Relaxed structures: Sc2HfZr3Al6

The Hf and Zr atoms of Sc2HfZr3Al6 were arranged in different patterns on the sites that they share. All patterns used one cell of 24 atoms with 8 of these sites, and the atoms and the lattice relaxed.

Sc2HfZr3Al6 (C2), Imm2 order with 33% unlike pairs, relaxed in r2SCAN:
{"group": "C2", "cell": {"a": 9.357, "b": 12.871, "c": 4.289, "beta": 117.27}, "sites": [["Al", "4c", 0.2482, 0.085, 0.7481], ["Al", "4c", 0.2487, 0.2503, 0.2488], ["Al", "4c", 0.2494, 0.9146, 0.2494], ["Hf", "2b", 0, 0.2492, 0.5], ["Sc", "2a", 0, 0.417, 0], ["Sc", "2b", 0, 0.5833, 0.5], ["Zr", "2a", 0, 0.0831, 0], ["Zr", "2a", 0, 0.75, 0], ["Zr", "2b", 0, 0.9174, 0.5]]}

Sc2HfZr3Al6 (started in C2), Imm2 order with 33% unlike pairs, relaxed in PBEsol (doubtful: it relaxed to a cell whose proportions differ from the given one's by over 8%):
{"group": "Imm2", "cell": {"a": 4.263, "b": 8.217, "c": 12.81}, "sites": [["Al", "4d", 0, 0.2485, 0.3349], ["Al", "4d", 0, 0.2506, 0.6648], ["Al", "4d", 0, 0.2509, 0.0002], ["Hf", "2a", 0, 0, 0.4994], ["Sc", "2a", 0, 0, 0.8333], ["Sc", "2b", 0, 0.5, 0.1668], ["Zr", "2a", 0, 0, 0.1675], ["Zr", "2b", 0, 0.5, 0.5], ["Zr", "2b", 0, 0.5, 0.8332]]}

Sc2HfZr3Al6 (Imm2), Imm2 order with 67% unlike pairs, relaxed in r2SCAN:
{"group": "Imm2", "cell": {"a": 4.281, "b": 8.348, "c": 12.841}, "sites": [["Al", "4d", 0, 0.248, 0.3337], ["Al", "4d", 0, 0.2496, 0.001], ["Al", "4d", 0, 0.2525, 0.666], ["Hf", "2a", 0, 0, 0.1678], ["Sc", "2a", 0, 0, 0.8324], ["Sc", "2b", 0, 0.5, 0.1678], ["Zr", "2a", 0, 0, 0.5004], ["Zr", "2b", 0, 0.5, 0.5011], ["Zr", "2b", 0, 0.5, 0.8317]]}

Sc2HfZr3Al6 (Imm2), Imm2 order with 67% unlike pairs, relaxed in PBEsol (doubtful: it relaxed to a cell whose proportions differ from the given one's by over 8%):
{"group": "Imm2", "cell": {"a": 4.258, "b": 8.238, "c": 12.785}, "sites": [["Al", "4d", 0, 0.2483, 0.334], ["Al", "4d", 0, 0.2497, 0.0007], ["Al", "4d", 0, 0.252, 0.666], ["Hf", "2a", 0, 0, 0.1678], ["Sc", "2a", 0, 0, 0.8325], ["Sc", "2b", 0, 0.5, 0.1677], ["Zr", "2a", 0, 0, 0.5004], ["Zr", "2b", 0, 0.5, 0.5012], ["Zr", "2b", 0, 0.5, 0.8316]]}

Sc2HfZr3Al6 (C2), relaxed in PBEsol (doubtful: it relaxed to a cell whose proportions differ from the given one's by over 8%):
{"group": "C2", "cell": {"a": 9.267, "b": 12.794, "c": 8.522, "beta": 117.37}, "sites": [["Al", "4c", 0.248, 0.0837, 0.624], ["Al", "4c", 0.2486, 0.9139, 0.8761], ["Al", "4c", 0.2488, 0.0836, 0.1243], ["Al", "4c", 0.249, 0.9153, 0.3726], ["Al", "4c", 0.2495, 0.25, 0.8768], ["Al", "4c", 0.25, 0.2492, 0.3729], ["Hf", "2a", 0, 0.2492, 0], ["Hf", "2a", 0, 0.9163, 0], ["Sc", "2a", 0, 0.5819, 0], ["Sc", "2b", 0, 0.5823, 0.5], ["Sc", "4c", 0.0029, 0.4164, 0.2509], ["Zr", "2b", 0, 0.2489, 0.5], ["Zr", "2b", 0, 0.9172, 0.5], ["Zr", "4c", 0.0005, 0.0816, 0.2477], ["Zr", "4c", 0.0032, 0.7498, 0.2503]]}

Sc2HfZr3Al6 (P1), relaxed in PBEsol (doubtful: it relaxed to a cell whose proportions differ from the given one's by over 8%):
24
Lattice="2.13 4.1123 -6.3987 -2.1316 -4.1126 -6.3994 -8.5237 0.0003 -0.001" pbc="T T T"
Al -6.378 0.009 -10.677
Al -2.147 0.004 -10.691
Zr -6.383 2.052 -8.556
Sc -6.388 -2.059 -8.547
Sc -2.137 -2.068 -8.539
Al -4.264 0.001 -8.519
Al 0 0.001 -8.522
Zr -2.143 2.045 -8.549
Zr -8.514 -2.061 -6.394
Hf -4.273 -2.067 -6.391
Al -6.376 -0.011 -6.396
Al -2.15 -0.015 -6.405
Zr -0.002 2.025 -6.404
Zr -4.262 2.073 -6.398
Al -2.116 4.109 -6.394
Hf -6.383 -2.062 -4.266
Zr -2.142 -2.065 -4.26
Al -8.508 -0.022 -4.279
Al -4.278 -0.021 -4.292
Sc -2.131 2.028 -4.264
Sc -6.394 2.068 -4.264
Al -6.391 -0.014 -2.139
Al -2.133 -0.019 -2.105
Al -0.017 -0.001 -0.007
